Relaxed structures: SnGe8C

In SnGe8C, every Sn atom was replaced by Si or Pb. Each began in the structure of SnGe8C, and the atoms and the lattice relaxed within its symmetry.

SnGe8C (R3m), relaxed in PBEsol (VASP):
{"group": "R3m", "cell": {"a": 3.931, "c": 48.649}, "sites": [["C", "3a", 0, 0, 0.9978], ["Ge", "3a", 0, 0, 0.1546], ["Ge", "3a", 0, 0, 0.2045], ["Ge", "3a", 0, 0, 0.3418], ["Ge", "3a", 0, 0, 0.3925], ["Ge", "3a", 0, 0, 0.5556], ["Ge", "3a", 0, 0, 0.6057], ["Ge", "3a", 0, 0, 0.7433], ["Ge", "3a", 0, 0, 0.9569], ["Sn", "3a", 0, 0, 0.7974]]}

SiGe8C (R3m), relaxed in PBEsol (VASP):
{"group": "R3m", "cell": {"a": 3.856, "c": 47.348}, "sites": [["C", "3a", 0, 0, 0.9991], ["Ge", "3a", 0, 0, 0.1491], ["Ge", "3a", 0, 0, 0.2008], ["Ge", "3a", 0, 0, 0.344], ["Ge", "3a", 0, 0, 0.3958], ["Ge", "3a", 0, 0, 0.5531], ["Ge", "3a", 0, 0, 0.6044], ["Ge", "3a", 0, 0, 0.7479], ["Ge", "3a", 0, 0, 0.9573], ["Si", "3a", 0, 0, 0.7984]]}

PbGe8C (R3m), unstable to distortion according to a learned potential, relaxed in PBEsol (VASP):
{"group": "R3m", "cell": {"a": 3.939, "c": 49.401}, "sites": [["C", "3a", 0, 0, 0.9974], ["Ge", "3a", 0, 0, 0.1567], ["Ge", "3a", 0, 0, 0.2059], ["Ge", "3a", 0, 0, 0.341], ["Ge", "3a", 0, 0, 0.3911], ["Ge", "3a", 0, 0, 0.5567], ["Ge", "3a", 0, 0, 0.6062], ["Ge", "3a", 0, 0, 0.7414], ["Ge", "3a", 0, 0, 0.9571], ["Pb", "3a", 0, 0, 0.7966]]}
